RbVOCl4 (C2)

RbVOCl4 was derived from RbVOBr4 (C2) by replacing Br by Cl.

We optimised the atoms and lattice with plane-wave PBEsol in our DFT code, keeping the symmetry. For comparison we relaxed it with the hybrid HSE06 (our DFT code), the machine-learned potential PET-OMat-S and r2SCAN (our DFT code).

Computing times, on virtual CPUs of a shared AMD EPYC server
Method | k-points | One run
PBEsol (our DFT code) | 6×6×4 | 37 s on 1 CPU
r2SCAN (our DFT code) | 6×6×4 | 38 s on 1 CPU
B1WC (VASP) | 4×4×2 | not given
HSE06 (our DFT code) | 4×4×3 | 86 s on 1 CPU
PET-OMat-S | n/a | under 1 s on 1 CPU
One run is the wall time to compute the 7-atom cell from scratch, at fixed geometry with those k-points, plus any analysis of its bands, orbitals and charges, which differs between methods. Semilocal runs correct the energies, forces and stresses of HSE06 (our DFT code) for a coarse k-mesh, and a single run's time leaves them out.

The HSE06 k-mesh is coarse, which can put its gap about 0.05 eV off.

data_RbVOCl4
_symmetry_space_group_name_H-M 'C2'
_symmetry_Int_Tables_number 5
_cell_length_a 11.425
_cell_length_b 4.762
_cell_length_c 6.866
_cell_angle_alpha 90
_cell_angle_beta 109.99
_cell_angle_gamma 90
loop_
_atom_site_label
_atom_site_fract_x
_atom_site_fract_y
_atom_site_fract_z
O1 0 0.0721 0.5
V1 0 0.4023 0.5
Cl1 0.1397 0.5073 0.3474
Cl2 0.3499 0.0061 0.1927
Rb1 0 0.9978 0

Property | Method and value
Band gap (eV) | PBEsol gives 1.19, HSE06 gives 2.63, r2SCAN gives 1.47
Formation energy (eV/atom) | PBEsol gives −1.662, HSE06 gives −1.717, r2SCAN gives −1.846
Volume per atom (Å³) | PBEsol gives 25.07, HSE06 gives 28.20, PET-OMat-S gives 29.77, r2SCAN gives 25.58
Mean static permittivity | r2SCAN gives 6.2
Bulk modulus (GPa) | PBEsol gives 9, HSE06 gives 6, PET-OMat-S gives 5, r2SCAN gives 11
Long-wavelength refractive index | r2SCAN gives 1.80
Shear modulus (GPa) | PBEsol gives 5, HSE06 gives 3, PET-OMat-S gives 3, r2SCAN gives 6

In PBEsol the gap is direct; the valence edge is mainly Cl p; the conduction edge is mainly V d.

At 0 K, PBEsol finds no imaginary vibration at the zone centre, though PET-OMat-S finds a vibration that is very soft or unstable.